Computed properties of Ba3As5PN8O6 (P1)

Ba3As5PN8O6 was derived from Ba3P6N8O6 (P-3) by replacing 83.3% of the P by As in an ordered pattern. The last HSE06 run on this cell left a force of 0.11 eV/Å, so it isn't at rest in the electronic state that this run found.

HSE06: hybrid DFT (our DFT code), gave the structure
r2SCAN: meta-GGA DFT (our DFT code), relaxed for itself
DD-RSH-CAM+SOC: dielectric-dependent hybrid DFT (our DFT code), at the HSE06 geometry

Computing times, on virtual CPUs of a shared AMD EPYC server
Method | k-points | One run
HSE06 (our DFT code) | 3×3×3 | 2 min on 2 CPUs
r2SCAN (our DFT code) | 3×3×3 | 1.7 min on 1 CPU
SCAN (VASP) | 3×3×3 | not given
MGGAC (VASP) | 3×3×3 | not given
DD-RSH-CAM+SOC (our DFT code) | 2×2×2 | 3.7 min on 4 CPUs
One run is the wall time to compute the 23-atom cell from scratch, at fixed geometry with those k-points, plus any analysis of its bands, orbitals and charges, which differs between methods. One run of DD-RSH-CAM+SOC (our DFT code) leaves out the run for its permittivity. Semilocal runs correct the energies, forces and stresses of HSE06 (our DFT code) for a coarse k-mesh, and a single run's time leaves them out.

The formation energy's elemental references include orthorhombic P. DD-RSH-CAM is a range-separated dielectric-dependent hybrid on PBE, with full exact exchange at short range and a share 1/ε∞ at long range. Its range is here the published mean, and isn't fitted. By the cell's electronic permittivity in r2SCAN, 1/ε∞ is 25.8%. The HSE06 k-mesh is coarse, which can put its gap about 0.05 eV off.

The crystal is triclinic (P1). Its primitive cell in extended XYZ format, in Å:
23
Lattice="7.7254 -0.0447 -0.0304 -3.9014 6.6934 0.0091 -0.0259 -0.0059 6.5387" pbc="T T T"
N -0.025 4.365 2.758
N 3.84 2.202 3.709
N 1.31 6.454 4.015
N 2.377 0.161 2.448
N 1.027 2.293 3.875
N 2.871 4.555 2.467
N -2.441 4.621 4.06
N 6.407 1.987 2.534
O 1.229 6.212 1.037
O 2.424 0.498 5.452
O 0.789 2.455 1.197
O 2.936 4.224 5.466
O -2.22 4.626 1.039
O 6.047 1.921 5.494
As 1.408 5.503 2.548
As 2.336 1.145 3.908
As 3.635 4.012 3.956
As -1.692 5.117 2.555
As 5.526 1.479 3.961
P 0.165 2.673 2.566
Ba 3.832 6.633 0.134
Ba -0.054 4.395 5.795
Ba 3.875 2.187 0.695

Property | HSE06 | r2SCAN | DD-RSH-CAM+SOC
Band gap (eV) | 4.76 | 3.71 | 6.08
Formation energy (eV/atom) | −0.990 | −1.095 | n/a
Volume per atom (Å³) | 14.65 | 14.60 | n/a
Harmonic-mean electron mass (m_e) | n/a | 0.459 | n/a

In HSE06 the gap is nearly direct.

At 0 K, HSE06 finds no imaginary vibration at the zone centre.